Relaxed structures: NbFeGe

Films of NbFeGe with (010) faces were cut to different thicknesses. Each has the bulk's composition, and bare surfaces. Indices refer to the conventional cell of the ordered crystal (Pnma). The in-plane lattice was held at the bulk's, and all atoms relaxed.

The (010) surface of NbFeGe (Pnma), 3.8 Å film, relaxed in r2SCAN:
12
Lattice="7.0001 0 0 0 6.2893 0 0 0 14.9009" pbc="T T F"
Ge 3.86 1.143 6.162
Ge 6.641 4.288 6.162
Fe 6.283 1.697 6.509
Fe 4.217 4.841 6.509
Nb 1.495 0.166 6.97
Nb 2.005 3.311 6.97
Nb 4.995 2.978 7.931
Nb 5.505 6.123 7.931
Fe 2.783 1.448 8.392
Fe 0.717 4.592 8.392
Ge 0.359 2.002 8.739
Ge 3.141 5.146 8.739

The (010) surface of NbFeGe (Pnma), 3.8 Å film, relaxed in PBEsol:
12
Lattice="7.0126 0 0 0 6.236 0 0 0 14.9009" pbc="T T F"
Ge 3.862 1.112 6.174
Ge 6.657 4.23 6.174
Fe 6.293 1.667 6.515
Fe 4.226 4.785 6.515
Nb 1.48 0.175 6.968
Nb 2.027 3.293 6.968
Nb 4.986 2.943 7.933
Nb 5.533 6.061 7.933
Fe 2.787 1.451 8.386
Fe 0.72 4.569 8.386
Ge 0.356 2.006 8.726
Ge 3.15 5.124 8.726

The (010) surface of NbFeGe (Pnma), 5.7 Å film, relaxed in r2SCAN:
18
Lattice="7.0001 0 0 0 6.2893 0 0 0 16.8018" pbc="T T F"
Ge 3.773 0.923 6.205
Ge 6.727 4.068 6.205
Fe 6.116 1.671 6.521
Fe 4.384 4.815 6.521
Nb 1.058 0.219 6.735
Nb 2.442 3.363 6.735
Nb 5.552 0.246 8.401
Fe 2.834 1.695 8.401
Ge 0.487 2.347 8.401
Nb 4.949 3.391 8.401
Fe 0.666 4.84 8.401
Ge 3.013 5.492 8.401
Nb 1.058 0.219 10.067
Nb 2.442 3.363 10.067
Fe 6.116 1.671 10.281
Fe 4.384 4.815 10.281
Ge 3.773 0.923 10.596
Ge 6.727 4.068 10.596

The (010) surface of NbFeGe (Pnma), 5.7 Å film, relaxed in PBEsol:
18
Lattice="7.0126 0 0 0 6.236 0 0 0 16.8018" pbc="T T F"
Ge 3.833 0.965 6.259
Ge 6.686 4.083 6.259
Fe 6.175 1.654 6.534
Fe 4.344 4.772 6.534
Nb 1.137 0.248 6.76
Nb 2.369 3.366 6.76
Nb 5.62 0.096 8.401
Fe 2.821 1.682 8.401
Ge 0.465 2.317 8.401
Nb 4.899 3.214 8.401
Fe 0.685 4.8 8.401
Ge 3.041 5.435 8.401
Nb 1.137 0.248 10.042
Nb 2.369 3.366 10.042
Fe 6.175 1.654 10.267
Fe 4.344 4.772 10.267
Ge 3.833 0.965 10.543
Ge 6.686 4.083 10.543

The (010) surface of NbFeGe (Pnma), 9.5 Å film, spin-polarized, relaxed in r2SCAN:
30
Lattice="7.0001 0 0 0 6.2893 0 0 0 20.6036" pbc="T T F"
Ge 3.955 1.402 6.143
Ge 6.546 4.547 6.143
Fe 6.446 2.032 6.21
Fe 4.054 5.176 6.21
Nb 1.934 3.104 6.641
Nb 1.566 6.248 6.641
Nb 5.528 0.043 8.107
Nb 4.973 3.187 8.107
Fe 3.055 1.012 8.429
Ge 0.647 1.667 8.397
Fe 0.445 4.157 8.429
Ge 2.853 4.812 8.397
Ge 4.407 1.64 10.302
Fe 6.576 2.424 10.302
Nb 2.134 3.053 10.302
Ge 6.093 4.785 10.302
Fe 3.925 5.568 10.302
Nb 1.366 6.198 10.302
Fe 3.055 1.012 12.174
Ge 0.647 1.667 12.207
Fe 0.445 4.157 12.174
Ge 2.853 4.812 12.207
Nb 5.528 0.043 12.496
Nb 4.973 3.187 12.496
Nb 1.934 3.104 13.962
Nb 1.566 6.248 13.962
Fe 6.446 2.032 14.393
Fe 4.054 5.176 14.393
Ge 3.955 1.402 14.46
Ge 6.546 4.547 14.46

The (010) surface of NbFeGe (Pnma), 9.5 Å film, spin-polarized, relaxed in PBEsol:
30
Lattice="7.0126 0 0 0 6.236 0 0 0 20.6036" pbc="T T F"
Ge 4 1.415 6.267
Ge 6.519 4.533 6.267
Fe 6.426 2.072 6.433
Fe 4.093 5.19 6.433
Nb 1.604 0.02 6.735
Nb 1.902 3.138 6.735
Nb 5.55 0.047 8.209
Nb 4.969 3.165 8.209
Fe 3.006 0.937 8.444
Fe 0.5 4.055 8.444
Ge 0.642 1.661 8.468
Ge 2.864 4.779 8.468
Ge 4.426 1.532 10.302
Fe 6.562 2.394 10.302
Nb 2.187 2.954 10.302
Ge 6.093 4.65 10.302
Fe 3.957 5.512 10.302
Nb 1.32 6.072 10.302
Ge 0.642 1.661 12.135
Ge 2.864 4.779 12.135
Fe 3.006 0.937 12.16
Fe 0.5 4.055 12.16
Nb 5.55 0.047 12.394
Nb 4.969 3.165 12.394
Nb 1.604 0.02 13.869
Nb 1.902 3.138 13.869
Fe 6.426 2.072 14.17
Fe 4.093 5.19 14.17
Ge 4 1.415 14.337
Ge 6.519 4.533 14.337
